Relaxed structures: TiO

In TiO, one O atom in 18 (site 1 of 9) was replaced by N or S. All runs used one cell of 36 atoms, in which the atoms and the lattice relaxed.

TiO (Pm), relaxed in r2SCAN:
{"group": "Pm", "cell": {"a": 7.652, "b": 2.862, "c": 8.684, "beta": 100.66}, "sites": [["O", "1b", 0.2038, 0.5, 0.3384], ["O", "1b", 0.2235, 0.5, 0.0325], ["O", "1b", 0.2348, 0.5, 0.7304], ["O", "1b", 0.5305, 0.5, 0.2813], ["O", "1b", 0.5373, 0.5, 0.891], ["O", "1b", 0.604, 0.5, 0.5962], ["O", "1b", 0.8693, 0.5, 0.4381], ["O", "1b", 0.8699, 0.5, 0.8419], ["O", "1b", 0.92, 0.5, 0.1466], ["Ti", "1a", 0.3286, 0, 0.2188], ["Ti", "1a", 0.3318, 0, 0.8808], ["Ti", "1a", 0.6665, 0, 0.4378], ["Ti", "1a", 0.669, 0, 0.777], ["Ti", "1a", 0.9988, 0, 0.0004], ["Ti", "1a", 0.9988, 0, 0.321], ["Ti", "1b", 0.3437, 0.5, 0.5485], ["Ti", "1b", 0.6615, 0.5, 0.1075], ["Ti", "1b", 0.9847, 0.5, 0.6599]]}

TiO (Pm), relaxed in PBEsol:
{"group": "Pm", "cell": {"a": 7.618, "b": 2.833, "c": 8.645, "beta": 100.68}, "sites": [["O", "1b", 0.2037, 0.5, 0.3375], ["O", "1b", 0.2232, 0.5, 0.0326], ["O", "1b", 0.2351, 0.5, 0.7308], ["O", "1b", 0.5305, 0.5, 0.2815], ["O", "1b", 0.5375, 0.5, 0.8907], ["O", "1b", 0.6039, 0.5, 0.5962], ["O", "1b", 0.8686, 0.5, 0.438], ["O", "1b", 0.8696, 0.5, 0.8421], ["O", "1b", 0.9207, 0.5, 0.1468], ["Ti", "1a", 0.3288, 0, 0.2188], ["Ti", "1a", 0.3326, 0, 0.8812], ["Ti", "1a", 0.6661, 0, 0.4379], ["Ti", "1a", 0.6691, 0, 0.7768], ["Ti", "1a", 0.9986, 0, 0.0002], ["Ti", "1a", 0.9989, 0, 0.3213], ["Ti", "1b", 0.343, 0.5, 0.5483], ["Ti", "1b", 0.6619, 0.5, 0.1077], ["Ti", "1b", 0.9847, 0.5, 0.6598]]}

N substituting for O (site 1 of 9) in TiO (Pm), 1 in 18, relaxed in r2SCAN:
36
Lattice="0 -5.7101 0 7.6575 0 -0.0057 -1.6038 -2.855 8.5529" pbc="T T T"
Ti 7.632 -5.69 0.006
Ti 7.632 -2.875 0.006
O 1.68 -4.283 0.272
O 1.659 -1.428 0.28
Ti 4.905 -4.283 0.915
Ti 4.898 -1.428 0.916
N 6.8 -4.283 1.246
O 6.809 -1.428 1.246
Ti 2.17 -5.711 1.877
Ti 2.17 -2.854 1.877
O 3.618 -4.283 2.413
O 3.613 -1.428 2.403
Ti 7.121 -5.688 2.722
Ti 7.121 -2.877 2.722
O 1.037 -4.283 2.9
O 1.015 -1.428 2.887
Ti 4.401 -5.71 3.742
Ti 4.401 -2.855 3.742
O 5.949 -1.428 3.742
O 5.947 -4.283 3.773
Ti 1.744 -7.138 4.685
Ti 1.745 -4.283 4.694
O 3.659 -7.138 5.091
O 3.66 -4.283 5.098
Ti 6.487 -7.138 5.63
Ti 6.483 -4.283 5.65
O 0.628 -7.138 6.244
O 0.625 -4.283 6.253
Ti 3.88 -5.709 6.636
Ti 3.88 -2.856 6.636
O 5.315 -7.138 7.167
O 5.305 -4.283 7.196
Ti 1.14 -5.71 7.533
Ti 1.14 -2.855 7.533
O 2.695 -7.138 7.611
O 2.686 -4.283 7.621

N substituting for O (site 1 of 9) in TiO (Pm), 1 in 18, relaxed in PBEsol:
36
Lattice="0 -5.6535 0 7.6227 0 -0.0066 -1.5974 -2.8267 8.5109" pbc="T T T"
Ti 7.598 -5.635 0.003
Ti 7.598 -2.845 0.003
O 1.669 -4.24 0.274
O 1.65 -1.413 0.281
Ti 4.885 -4.24 0.911
Ti 4.879 -1.413 0.911
N 6.779 -4.24 1.242
O 6.784 -1.413 1.241
Ti 2.162 -5.655 1.867
Ti 2.162 -2.826 1.867
O 3.601 -4.24 2.401
O 3.597 -1.413 2.392
Ti 7.09 -5.634 2.712
Ti 7.09 -2.847 2.712
O 1.033 -4.24 2.877
O 1.011 -1.413 2.865
Ti 4.377 -5.654 3.724
O 5.915 -4.24 3.75
Ti 4.377 -2.826 3.724
O 5.916 -1.413 3.721
Ti 1.731 -7.067 4.66
Ti 1.732 -4.24 4.669
O 3.641 -7.067 5.066
O 3.642 -4.24 5.072
Ti 6.456 -7.067 5.601
Ti 6.452 -4.24 5.62
O 0.625 -7.067 6.216
O 0.622 -4.24 6.224
Ti 3.862 -5.653 6.601
Ti 3.862 -2.827 6.601
O 5.285 -7.067 7.134
O 5.276 -4.24 7.161
Ti 1.137 -5.654 7.499
Ti 1.137 -2.826 7.499
O 2.682 -7.067 7.57
O 2.674 -4.24 7.58

S substituting for O (site 1 of 9) in TiO (Pm), 1 in 18, relaxed in r2SCAN:
36
Lattice="0 -5.7562 0 7.7522 0 -0.0197 -1.639 -2.8781 8.6521" pbc="T T T"
O 1.709 -4.317 0.25
O 1.71 -1.439 0.272
Ti 4.62 -4.317 0.86
Ti 4.946 -1.439 0.919
S 6.746 -4.317 1.223
O 6.894 -1.439 1.254
Ti 2.183 -5.761 1.905
Ti 2.183 -2.873 1.905
O 3.669 -1.439 2.429
O 3.583 -4.317 2.487
Ti -0.498 -5.804 2.893
Ti -0.498 -2.83 2.893
O 1.061 -1.439 2.935
O 1.038 -4.317 2.965
Ti 4.446 -5.752 3.803
Ti 4.446 -2.882 3.803
O 6.002 -1.439 3.806
O 6.023 -4.317 3.857
Ti 1.776 -7.195 4.749
Ti 1.782 -4.317 4.749
O 3.702 -7.195 5.136
O 3.701 -4.317 5.155
Ti 6.577 -7.195 5.687
Ti 6.578 -4.317 5.71
O 0.633 -7.195 6.299
O 0.651 -4.317 6.304
Ti 3.928 -5.76 6.686
Ti 3.928 -2.874 6.686
O 5.393 -7.195 7.198
O 5.363 -4.317 7.235
O 2.685 -7.195 7.619
Ti 1.142 -5.753 7.583
Ti 1.142 -2.881 7.583
O 2.734 -4.317 7.695
Ti -1.559 -5.702 8.573
Ti -1.559 -2.932 8.573

S substituting for O (site 1 of 9) in TiO (Pm), 1 in 18, relaxed in PBEsol:
36
Lattice="0 -5.6985 0 7.7175 0 -0.0203 -1.6325 -2.8493 8.6031" pbc="T T T"
O 1.692 -4.274 0.249
O 1.702 -1.425 0.271
Ti 4.602 -4.274 0.856
Ti 4.927 -1.425 0.914
S 6.719 -4.274 1.221
O 6.872 -1.425 1.249
Ti 2.175 -5.703 1.893
Ti 2.175 -2.845 1.893
O 3.652 -1.425 2.416
O 3.565 -4.274 2.475
Ti -0.492 -5.749 2.883
O 1.034 -4.274 2.936
Ti -0.492 -2.799 2.883
O 1.063 -1.425 2.907
Ti 4.425 -5.694 3.779
O 5.992 -4.274 3.83
Ti 4.425 -2.854 3.779
O 5.966 -1.425 3.782
Ti 1.764 -7.123 4.719
Ti 1.769 -4.274 4.718
O 3.685 -7.123 5.107
O 3.684 -4.274 5.125
Ti 6.546 -7.123 5.654
Ti 6.547 -4.274 5.677
O 0.631 -7.123 6.266
O 0.648 -4.274 6.269
Ti 3.911 -5.703 6.648
Ti 3.911 -2.845 6.648
O 5.364 -7.123 7.165
O 5.33 -4.274 7.194
Ti 1.142 -5.695 7.544
Ti 1.142 -2.852 7.544
O 2.674 -7.123 7.57
O 2.721 -4.274 7.649
Ti -1.556 -5.644 8.522
Ti -1.556 -2.903 8.522
